Crystal record: PtAgCuIn (Pmmm)

PtAgCuIn was built from PtAgCuAl (Pmmm; itself made from Pt2CuAl by substitution) by replacing Al by In.

VASP relaxed the cell in PBE, with PBE PAW potentials (Cu, Ag, In_d, Pt), a 500 eV cutoff, Gaussian smearing of 0.1 eV. A copy was also relaxed with the machine-learned potential PET-OMat-S.

Computing times, on virtual CPUs of a shared server
Method | k-points | One run
PBE (VASP) | 10×8×9 | 2 min on 2 CPUs
PET-OMat-S | n/a | under 1 s on 1 CPU
One run is the wall time to compute the 4-atom cell from scratch, at fixed geometry with those k-points, plus any analysis of its bands, orbitals and charges, which differs between methods.

The density of states is a broadened average over interpolated bands, and can be 20% or more from the value at the Fermi level itself. The Fermi velocity is from interpolated bands, which at times puts it 10 to 20% too low.

data_PtAgCuIn
_symmetry_space_group_name_H-M 'Pmmm'
_symmetry_Int_Tables_number 47
_cell_length_a 3.957
_cell_length_b 3.982
_cell_length_c 4.215
_cell_angle_alpha 90
_cell_angle_beta 90
_cell_angle_gamma 90
loop_
_atom_site_label
_atom_site_fract_x
_atom_site_fract_y
_atom_site_fract_z
In1 0 0 0
Cu1 0 0.5 0.5
Ag1 0.5 0 0.5
Pt1 0.5 0.5 0

Property | Method and value
Formation energy (eV/atom) | PBE gives −0.153, PET-OMat-S gives −0.171
Volume per atom (Å³) | PBE gives 16.60, PET-OMat-S gives 16.53
Bulk modulus (GPa) | PET-OMat-S gives 124
Density of states at E_F (states/eV per atom) | PBE gives 0.39
Mean Fermi velocity (10⁵ m/s) | PBE gives 7.2

It has no band gap in PBE.

At 0 K, PET-OMat-S finds a vibration that is very soft or unstable.